Relaxed structures: Sn5Ge3Si4

The amount of Sb in Sn5Ge3Si4 was varied, by putting it in place of one Sn atom (site 4 of 5) in cells of 36 and 12 atoms. In each cell the atoms and the lattice relaxed.

Sn5Ge3Si4 (P3m1), relaxed in LDA (CP2K):
{"group": "P3m1", "cell": {"a": 4.116, "c": 20.635}, "sites": [["Ge", "1a", 0, 0, 0.4673], ["Ge", "1a", 0, 0, 0.6929], ["Ge", "1c", "2/3", "1/3", 0.8647], ["Si", "1a", 0, 0, 0.0118], ["Si", "1a", 0, 0, 0.3515], ["Si", "1c", "2/3", "1/3", 0.3201], ["Si", "1c", "2/3", "1/3", 0.9804], ["Sn", "1a", 0, 0, 0.1357], ["Sn", "1a", 0, 0, 0.8189], ["Sn", "1c", "2/3", "1/3", 0.1961], ["Sn", "1c", "2/3", "1/3", 0.5131], ["Sn", "1c", "2/3", "1/3", 0.6474]]}

Sb substituting for Sn (site 4 of 5) in Sn5Ge3Si4 (P3m1), 6.67% Sb, spin-polarized, relaxed in r2SCAN (VASP):
{"group": "P31m", "cell": {"a": 7.257, "c": 21.088}, "sites": [["Ge", "1a", 0, 0, 0.1329], ["Ge", "2b", "1/3", "2/3", 0.1332], ["Ge", "3c", 0, 0.6633, 0.5353], ["Ge", "3c", 0, 0.6639, 0.3047], ["Sb", "1a", 0, 0, 0.3534], ["Si", "1a", 0, 0, 0.018], ["Si", "1a", 0, 0, 0.6807], ["Si", "2b", "1/3", "2/3", 0.0185], ["Si", "2b", "1/3", "2/3", 0.6814], ["Si", "3c", 0, 0.6655, 0.6501], ["Si", "3c", 0, 0.666, 0.9871], ["Sn", "1a", 0, 0, 0.4927], ["Sn", "1a", 0, 0, 0.8042], ["Sn", "2b", "1/3", "2/3", 0.3539], ["Sn", "2b", "1/3", "2/3", 0.4886], ["Sn", "2b", "1/3", "2/3", 0.8046], ["Sn", "3c", 0, 0.6669, 0.8638], ["Sn", "3c", 0, 0.6672, 0.1784]]}

Sb substituting for Sn (site 4 of 5) in Sn5Ge3Si4 (P3m1), 6.67% Sb, spin-polarized, relaxed in PBEsol (VASP):
{"group": "P31m", "cell": {"a": 7.214, "c": 21.09}, "sites": [["Ge", "1a", 0, 0, 0.1326], ["Ge", "2b", "1/3", "2/3", 0.133], ["Ge", "3c", 0, 0.3358, 0.3045], ["Ge", "3c", 0, 0.3372, 0.5354], ["Sb", "1a", 0, 0, 0.354], ["Si", "1a", 0, 0, 0.018], ["Si", "1a", 0, 0, 0.6787], ["Si", "2b", "1/3", "2/3", 0.0186], ["Si", "2b", "1/3", "2/3", 0.6804], ["Si", "3c", 0, 0.3342, 0.9885], ["Si", "3c", 0, 0.335, 0.65], ["Sn", "1a", 0, 0, 0.4926], ["Sn", "1a", 0, 0, 0.802], ["Sn", "2b", "1/3", "2/3", 0.3541], ["Sn", "2b", "1/3", "2/3", 0.4881], ["Sn", "2b", "1/3", "2/3", 0.8032], ["Sn", "3c", 0, 0.3322, 0.8654], ["Sn", "3c", 0, 0.3327, 0.1786]]}

Sb substituting for Sn (site 4 of 5) in Sn5Ge3Si4 (P3m1), 6.67% Sb, spin-polarized, relaxed in LDA (CP2K):
{"group": "P31m", "cell": {"a": 7.151, "c": 20.624}, "sites": [["Ge", "1a", 0, 0, 0.8666], ["Ge", "2b", "1/3", "2/3", 0.8659], ["Ge", "3c", 0, 0.3366, 0.4658], ["Ge", "3c", 0, 0.3376, 0.6946], ["Sb", "1a", 0, 0, 0.6461], ["Si", "1a", 0, 0, 0.3191], ["Si", "1a", 0, 0, 0.9828], ["Si", "2b", "1/3", "2/3", 0.3189], ["Si", "2b", "1/3", "2/3", 0.9822], ["Si", "3c", 0, 0.3335, 0.3495], ["Si", "3c", 0, 0.3337, 0.0132], ["Sn", "1a", 0, 0, 0.1948], ["Sn", "1a", 0, 0, 0.5075], ["Sn", "2b", "1/3", "2/3", 0.1947], ["Sn", "2b", "1/3", "2/3", 0.5115], ["Sn", "2b", "1/3", "2/3", 0.6455], ["Sn", "3c", 0, 0.3324, 0.8215], ["Sn", "3c", 0, 0.3334, 0.1373]]}

Sb substituting for Sn (site 4 of 5) in Sn5Ge3Si4 (P3m1), 20% Sb, relaxed in r2SCAN (VASP):
12
Lattice="2.0845 -3.6104 0 2.0845 3.6104 0 0 0 21.4675" pbc="T T T"
Si 2.084 -1.203 0.294
Sn 2.084 -1.203 2.9
Sn 2.084 1.203 4.227
Si 2.084 1.203 6.828
Si 2.084 -1.203 7.481
Ge 2.084 -1.203 9.9
Sn 2.084 1.203 10.864
Sb 2.084 1.203 13.817
Ge 2.084 -1.203 15.003
Sn 2.084 -1.203 17.709
Ge 2.084 1.203 18.683
Si 2.084 1.203 21.099

Sb substituting for Sn (site 4 of 5) in Sn5Ge3Si4 (P3m1), 20% Sb, relaxed in PBEsol (VASP):
12
Lattice="2.0761 -3.5959 0 2.0761 3.5959 0 0 0 21.3822" pbc="T T T"
Si 2.076 -1.199 0.281
Sn 2.076 -1.199 2.88
Sn 2.076 1.199 4.224
Si 2.076 1.199 6.821
Si 2.076 -1.199 7.448
Ge 2.076 -1.199 9.863
Sn 2.076 1.199 10.826
Sb 2.076 1.199 13.749
Ge 2.076 -1.199 14.938
Sn 2.076 -1.199 17.633
Ge 2.076 1.199 18.608
Si 2.076 1.199 21.021

Sb substituting for Sn (site 4 of 5) in Sn5Ge3Si4 (P3m1), 20% Sb, relaxed in LDA (CP2K):
12
Lattice="2.055 -3.5594 0 2.055 3.5594 0 0 0 21.0489" pbc="T T T"
Si 2.055 -1.186 0.291
Sn 2.055 -1.186 2.861
Sn 2.055 1.186 4.136
Si 2.055 1.186 6.702
Si 2.055 -1.186 7.33
Ge 2.055 -1.186 9.724
Sn 2.055 1.186 10.648
Sb 2.055 1.186 13.536
Ge 2.055 -1.186 14.705
Sn 2.055 -1.186 17.363
Ge 2.055 1.186 18.302
Si 2.055 1.186 20.694
